Relaxed structures: InSe

A uniaxial stress strained InSe along [0001]. Positive strain is tensile. The atoms and the rest of the lattice relaxed, so that the only stress is the imposed one.

InSe (R3m), +1% uniaxial strain along [0001], relaxed in PBE+D3(BJ):
{"group": "R3m", "cell": {"a": 4.031, "c": 25.154}, "sites": [["In", "3a", 0, 0, 0.0005], ["In", "3a", 0, 0, 0.1117], ["Se", "3a", 0, 0, 0.6159], ["Se", "3a", 0, 0, 0.8296]]}

InSe (R3m), +2% uniaxial strain along [0001], relaxed in PBE+D3(BJ):
{"group": "R3m", "cell": {"a": 4.026, "c": 25.403}, "sites": [["In", "3a", 0, 0, 0.8888], ["In", "3a", 0, 0, 0.999], ["Se", "3a", 0, 0, 0.1711], ["Se", "3a", 0, 0, 0.3834]]}

InSe (R3m), +3% uniaxial strain along [0001], relaxed in PBE+D3(BJ):
{"group": "R3m", "cell": {"a": 4.022, "c": 25.652}, "sites": [["In", "3a", 0, 0, 0.8892], ["In", "3a", 0, 0, 0.9986], ["Se", "3a", 0, 0, 0.1719], ["Se", "3a", 0, 0, 0.3826]]}

InSe (R3m), +3% uniaxial strain along [0001], other dimensions held, relaxed in PBE+D3(BJ):
{"group": "R3m", "cell": {"a": 4.037, "c": 25.652}, "sites": [["In", "3a", 0, 0, 0.0014], ["In", "3a", 0, 0, 0.1108], ["Se", "3a", 0, 0, 0.6177], ["Se", "3a", 0, 0, 0.8278]]}
